Hf4Ag3PdCu4 (Cmmm)

Hf4Ag3PdCu4 was derived from HfPdCu (P4/mmm) by replacing 75% of the Pd by Ag in an ordered pattern, then rearranging the Ag and Pd atoms into a pattern of space group Cmmm.

The geometry is from r2SCAN (our DFT code, 500 eV cutoff) under symmetry constraints. Single-point runs followed with the hybrid HSE06 (our DFT code). Values from PBEsol (our DFT code) follow a separate relaxation.

Computing times, on virtual CPUs of a shared AMD EPYC server
Method | k-points | One run
r2SCAN (our DFT code) | 5×5×5 | 4 min on 2 CPUs
r2SCAN (VASP) | 5×5×5 | not given
PBEsol (our DFT code) | 5×5×5 | 1.9 min on 2 CPUs
HSE06 (our DFT code) | 5×5×5 | 1.7 min on 16 CPUs
One run is the wall time to compute the 24-atom cell from scratch, at fixed geometry with those k-points, plus any analysis of its bands, orbitals and charges, which differs between methods.

HSE06 tends to make a metal's bands too wide and its moments too large, so a GGA is often nearer to measurement. The density of states is a broadened average over interpolated bands, and can be 20% or more from the value at the Fermi level itself. The k-mesh alone can make changes of about 3% in the density of states, so its trend here is hardly resolved.

The crystal is orthorhombic (Cmmm). Its primitive cell in POSCAR format:
Hf4Ag3PdCu4
1.0
0 -6.6468 0
6.9206 0 0
0 3.3234 8.5867
Cu Ag Pd Hf
8 6 2 8
Direct
0.3336 0.7506 0.1633
0.8297 0.2494 0.1633
0.8297 0.7506 0.1633
0.3336 0.2494 0.1633
0.6664 0.7506 0.8367
0.1703 0.2494 0.8367
0.1703 0.7506 0.8367
0.6664 0.2494 0.8367
0.1579 0 0.3158
0.6606 0.5 0.3212
0.1606 0.5 0.3212
0.8394 0.5 0.6788
0.3394 0.5 0.6788
0.8421 0 0.6842
0.6646 0 0.3291
0.3354 0 0.6709
0 0 0
0.5 0.5 0
0 0.5 0
0.5 0 0
0.5 0.7574 0.5
0 0.2426 0.5
0 0.7574 0.5
0.5 0.2426 0.5

Formation energy (eV/atom): r2SCAN gives −0.154, PBEsol gives −0.188
Volume per atom (Å³): r2SCAN gives 16.46, PBEsol gives 16.14
Bulk modulus (GPa): PBEsol gives 149
Density of states within 0.4 eV of E_F (states/eV per atom): r2SCAN gives 0.42, HSE06 gives 0.33, PBEsol gives 0.44

It has no band gap in r2SCAN. It has none in HSE06 either.

At 0 K, PBEsol finds no imaginary vibration at the zone centre.